Orthorhombic Ti2SiGe from first principles

Ti2SiGe was modelled from Ta2SiGe (Pm; itself made from TiSi by substitution) by replacing Ta by Ti.

We optimised the atoms and lattice with plane-wave PBE, keeping the symmetry. For comparison we relaxed it with the machine-learned potential PET-OMat-S and r2SCAN.

Computing times, on virtual CPUs of a shared Intel Xeon (Granite Rapids) server
Method | k-points | One run
PBE | 13×13×13 | 2.9 min on 1 CPU
r2SCAN | 13×13×13 | 1.9 min on 1 CPU
PET-OMat-S | n/a | under 1 s on 1 CPU
One run is the wall time to compute the 4-atom cell from scratch, at fixed geometry with those k-points, plus any analysis of its bands, orbitals and charges, which differs between methods.

The density of states is a broadened average over interpolated bands, and can be 20% or more from the value at the Fermi level itself. The Fermi velocity is from interpolated bands, which at times puts it 10 to 20% too low.

Property | PBE | PET-OMat-S | r2SCAN
Formation energy (eV/atom) | −0.448 | −0.459 | −0.440
Volume per atom (Å³) | 15.72 | 15.67 | 15.49
Bulk modulus (GPa) | n/a | 127 | n/a
Density of states at E_F (states/eV per atom) | 0.72 | n/a | 0.61
Mean Fermi velocity (10⁵ m/s) | 4.2 | n/a | 4.9

It has no band gap in PBE, and the states at the Fermi level are mainly Ti d.

At 0 K, PET-OMat-S finds no imaginary vibration in a supercell of 32 atoms.

The crystal is orthorhombic (Imm2). Its primitive cell in extended XYZ format, in Å:
4
Lattice="2.5351 1.4672 -4.2262 2.5353 -1.4672 4.2261 -2.5353 -1.4672 -4.2261" pbc="T T T"
Si 1.82 0 -2.113
Ge -0.636 -1.467 -2.113
Ti 0.161 0 -4.262
Ti -2.374 -1.467 -4.191